Relaxed structures: GaAl3PAs3

In GaAl3PAs3, one P atom in 4 was replaced by Ge or Sb. All runs used one cell of 32 atoms, in which the atoms and the lattice relaxed.

GaAl3PAs3 (P3m1), relaxed in r2SCAN+D3(BJ):
{"group": "P3m1", "cell": {"a": 3.951, "c": 12.991}, "sites": [["Al", "1b", "1/3", "2/3", 0.5055], ["Al", "1c", "2/3", "1/3", 0.2516], ["Al", "1c", "2/3", "1/3", 0.7451], ["As", "1b", "1/3", "2/3", 0.1876], ["As", "1c", "2/3", "1/3", 0.4404], ["As", "1c", "2/3", "1/3", 0.9342], ["Ga", "1b", "1/3", "2/3", 0.9993], ["P", "1b", "1/3", "2/3", 0.6882]]}

GaAl3PAs3 (P3m1), relaxed in HSE06:
{"group": "P3m1", "cell": {"a": 3.973, "c": 13.057}, "sites": [["Al", "1b", "1/3", "2/3", 0.5057], ["Al", "1c", "2/3", "1/3", 0.2519], ["Al", "1c", "2/3", "1/3", 0.7447], ["As", "1b", "1/3", "2/3", 0.1879], ["As", "1c", "2/3", "1/3", 0.4407], ["As", "1c", "2/3", "1/3", 0.9339], ["Ga", "1b", "1/3", "2/3", 0.9991], ["P", "1b", "1/3", "2/3", 0.6881]]}

Ge substituting for P in GaAl3PAs3 (P3m1), 1 in 4, relaxed in r2SCAN:
{"group": "P3m1", "cell": {"a": 7.948, "c": 13.146}, "sites": [["Al", "1a", 0, 0, 0.5017], ["Al", "1c", "2/3", "1/3", 0.2542], ["Al", "1c", "2/3", "1/3", 0.7441], ["Al", "3d", 0.0014, 0.5007, 0.5058], ["Al", "3d", 0.1673, 0.3346, 0.2509], ["Al", "3d", 0.169, 0.3381, 0.7474], ["As", "1a", 0, 0, 0.1868], ["As", "1c", "2/3", "1/3", 0.4419], ["As", "1c", "2/3", "1/3", 0.9331], ["As", "3d", 0.1677, 0.3355, 0.4375], ["As", "3d", 0.1683, 0.3366, 0.9353], ["As", "3d", 0.501, 0.002, 0.1877], ["Ga", "1a", 0, 0, 0.9993], ["Ga", "3d", 0.5009, 0.0019, 0.0014], ["Ge", "1a", 0, 0, 0.6859], ["P", "3d", 0.0007, 0.5003, 0.6878]]}

Ge substituting for P in GaAl3PAs3 (P3m1), 1 in 4, relaxed in PBEsol:
{"group": "P3m1", "cell": {"a": 7.942, "c": 13.106}, "sites": [["Al", "1a", 0, 0, 0.5021], ["Al", "1c", "2/3", "1/3", 0.2546], ["Al", "1c", "2/3", "1/3", 0.7433], ["Al", "3d", 0.0016, 0.5008, 0.5063], ["Al", "3d", 0.1673, 0.3346, 0.2508], ["Al", "3d", 0.1689, 0.3378, 0.7465], ["As", "1a", 0, 0, 0.1865], ["As", "1c", "2/3", "1/3", 0.4427], ["As", "1c", "2/3", "1/3", 0.9329], ["As", "3d", 0.1676, 0.3352, 0.4378], ["As", "3d", 0.1683, 0.3366, 0.9351], ["As", "3d", 0.5011, 0.0021, 0.1875], ["Ga", "1a", 0, 0, 0.9987], ["Ga", "3d", 0.5009, 0.0019, 0.001], ["Ge", "1a", 0, 0, 0.6871], ["P", "3d", 0.001, 0.5005, 0.6883]]}

Ge substituting for P in GaAl3PAs3 (P3m1), 1 in 4, relaxed in r2SCAN+D3(BJ):
{"group": "P3m1", "cell": {"a": 7.909, "c": 13.09}, "sites": [["Al", "1a", 0, 0, 0.5016], ["Al", "1c", "2/3", "1/3", 0.2544], ["Al", "1c", "2/3", "1/3", 0.744], ["Al", "3d", 0.0015, 0.5007, 0.5058], ["Al", "3d", 0.1673, 0.3347, 0.2509], ["Al", "3d", 0.169, 0.338, 0.7476], ["As", "1a", 0, 0, 0.1867], ["As", "1c", "2/3", "1/3", 0.442], ["As", "1c", "2/3", "1/3", 0.9329], ["As", "3d", 0.1678, 0.3355, 0.4373], ["As", "3d", 0.1683, 0.3366, 0.9353], ["As", "3d", 0.501, 0.0021, 0.1876], ["Ga", "1a", 0, 0, 0.9993], ["Ga", "3d", 0.501, 0.002, 0.0014], ["Ge", "1a", 0, 0, 0.6858], ["P", "3d", 0.0007, 0.5003, 0.6878]]}

Ge substituting for P in GaAl3PAs3 (P3m1), 1 in 4, relaxed in HSE06:
{"group": "P3m1", "cell": {"a": 7.957, "c": 13.157}, "sites": [["Al", "1a", 0, 0, 0.5009], ["Al", "1c", "2/3", "1/3", 0.2544], ["Al", "1c", "2/3", "1/3", 0.744], ["Al", "3d", 0.0015, 0.5007, 0.5057], ["Al", "3d", 0.1673, 0.3345, 0.2509], ["Al", "3d", 0.1697, 0.3394, 0.7475], ["As", "1a", 0, 0, 0.187], ["As", "1c", "2/3", "1/3", 0.4422], ["As", "1c", "2/3", "1/3", 0.933], ["As", "3d", 0.1678, 0.3355, 0.4377], ["As", "3d", 0.1684, 0.3367, 0.9352], ["As", "3d", 0.501, 0.0019, 0.188], ["Ga", "1a", 0, 0, 0.999], ["Ga", "3d", 0.501, 0.0019, 0.0013], ["Ge", "1a", 0, 0, 0.6856], ["P", "3d", 0.0005, 0.5002, 0.6877]]}

Sb substituting for P in GaAl3PAs3 (P3m1), 1 in 4, relaxed in r2SCAN:
{"group": "P3m1", "cell": {"a": 7.999, "c": 13.15}, "sites": [["Al", "1a", 0, 0, 0.4886], ["Al", "1c", "2/3", "1/3", 0.2541], ["Al", "1c", "2/3", "1/3", 0.7462], ["Al", "3d", 0.0012, 0.5006, 0.5053], ["Al", "3d", 0.1675, 0.335, 0.2491], ["Al", "3d", 0.1768, 0.3536, 0.7503], ["As", "1a", 0, 0, 0.1868], ["As", "1c", "2/3", "1/3", 0.4427], ["As", "1c", "2/3", "1/3", 0.9346], ["As", "3d", 0.1685, 0.337, 0.9377], ["As", "3d", 0.1691, 0.3382, 0.4364], ["As", "3d", 0.5012, 0.0024, 0.1883], ["Ga", "1a", 0, 0, 0.998], ["Ga", "3d", 0.5008, 0.0017, 0.0017], ["P", "3d", 0.0002, 0.5001, 0.6881], ["Sb", "1a", 0, 0, 0.6864]]}

Sb substituting for P in GaAl3PAs3 (P3m1), 1 in 4, relaxed in PBEsol:
{"group": "P3m1", "cell": {"a": 7.992, "c": 13.122}, "sites": [["Al", "1a", 0, 0, 0.4881], ["Al", "1c", "2/3", "1/3", 0.2545], ["Al", "1c", "2/3", "1/3", 0.7458], ["Al", "3d", 0.0013, 0.5007, 0.5057], ["Al", "3d", 0.1676, 0.3351, 0.249], ["Al", "3d", 0.1769, 0.3539, 0.7502], ["As", "1a", 0, 0, 0.1866], ["As", "1c", "2/3", "1/3", 0.4433], ["As", "1c", "2/3", "1/3", 0.9345], ["As", "3d", 0.1685, 0.337, 0.9379], ["As", "3d", 0.1693, 0.3386, 0.4364], ["As", "3d", 0.5014, 0.0027, 0.1882], ["Ga", "1a", 0, 0, 0.9976], ["Ga", "3d", 0.501, 0.0019, 0.0015], ["P", "3d", 0.5001, 0.0001, 0.6883], ["Sb", "1a", 0, 0, 0.6863]]}

Sb substituting for P in GaAl3PAs3 (P3m1), 1 in 4, relaxed in r2SCAN+D3(BJ):
{"group": "P3m1", "cell": {"a": 7.962, "c": 13.091}, "sites": [["Al", "1a", 0, 0, 0.4884], ["Al", "1c", "2/3", "1/3", 0.2542], ["Al", "1c", "2/3", "1/3", 0.7461], ["Al", "3d", 0.0012, 0.5006, 0.5054], ["Al", "3d", 0.1675, 0.335, 0.2491], ["Al", "3d", 0.1769, 0.3537, 0.7504], ["As", "1a", 0, 0, 0.1868], ["As", "1c", "2/3", "1/3", 0.4428], ["As", "1c", "2/3", "1/3", 0.9345], ["As", "3d", 0.1685, 0.3369, 0.9378], ["As", "3d", 0.1692, 0.3383, 0.4363], ["As", "3d", 0.5013, 0.0025, 0.1883], ["Ga", "1a", 0, 0, 0.998], ["Ga", "3d", 0.5009, 0.0018, 0.0017], ["P", "3d", 0, 0.5, 0.6881], ["Sb", "1a", 0, 0, 0.6863]]}

Sb substituting for P in GaAl3PAs3 (P3m1), 1 in 4, relaxed in HSE06:
{"group": "P3m1", "cell": {"a": 8.007, "c": 13.157}, "sites": [["Al", "1a", 0, 0, 0.4886], ["Al", "1c", "2/3", "1/3", 0.2543], ["Al", "1c", "2/3", "1/3", 0.7458], ["Al", "3d", 0.0012, 0.5006, 0.5055], ["Al", "3d", 0.1675, 0.335, 0.2494], ["Al", "3d", 0.1768, 0.3536, 0.7499], ["As", "1a", 0, 0, 0.187], ["As", "1c", "2/3", "1/3", 0.443], ["As", "1c", "2/3", "1/3", 0.9344], ["As", "3d", 0.1685, 0.337, 0.9375], ["As", "3d", 0.1691, 0.3382, 0.4367], ["As", "3d", 0.5012, 0.0024, 0.1885], ["Ga", "1a", 0, 0, 0.9977], ["Ga", "3d", 0.5009, 0.0017, 0.0014], ["P", "3d", 0.0001, 0.5001, 0.6881], ["Sb", "1a", 0, 0, 0.6863]]}
